Crystal record: K4ClF3 (Pm-3m)

This crystal was modelled from KCl (Fm-3m) by replacing 75% of the Cl by F in an ordered pattern.

The geometry is from PBEsol (Quantum ESPRESSO, 45 Ry cutoff) under symmetry constraints. Single-point runs followed with the hybrid HSE06@PBE (GPAW) and LAK (VASP). Values from the machine-learned potential PET-OMAD-S follow a separate relaxation.

Computing times, on virtual CPUs of a shared server
Method | k-points | One run
PBEsol (Quantum ESPRESSO) | 4×4×4 | 2.2 min on 1 CPU
LAK (VASP) | 4×4×4 | not given
HSE06@PBE (GPAW) | 3×3×3 | not given
PET-OMAD-S | n/a | under 1 s on 1 CPU
One run is the wall time to compute the 8-atom cell from scratch, at fixed geometry with those k-points, plus any analysis of its bands, orbitals and charges, which differs between methods.

Band gap (eV): PBEsol gives 5.51, HSE06@PBE gives 7.47, LAK gives 5.99
Formation energy (eV/atom): PBEsol gives −2.445
Volume per atom (Å³): PBEsol gives 22.33, PET-OMAD-S gives 22.62
Bulk modulus (GPa): PBEsol gives 27, PET-OMAD-S gives 24
Harmonic-mean electron mass (m_e): PBEsol gives 0.524, LAK gives 0.524
Long-wavelength refractive index: PBEsol gives 1.45
Shear modulus (GPa): PBEsol gives 15, PET-OMAD-S gives 14

In PBEsol the gap is direct in this ordered cell; the valence edge is mainly F p; the conduction edge is mainly K s.

At 0 K, PBEsol finds no imaginary vibration at the zone centre, though PET-OMAD-S finds it unstable, with imaginary vibration in a supercell of 64 atoms (down to 31i cm⁻¹). Its PBEsol energy of mixing from KCl and KF in the Fm-3m structure is +97 meV/atom.

The crystal is cubic (Pm-3m). Its primitive cell in POSCAR format:
K4ClF3
1.0
-5.6318 0 0
0 0 -5.6318
0 -5.6318 0
F Cl K
3 1 4
Direct
0.5 0.5 0.5
0.5 0 0
0 0.5 0
0 0 0.5
0 0 0
0 0.5 0.5
0.5 0 0.5
0.5 0.5 0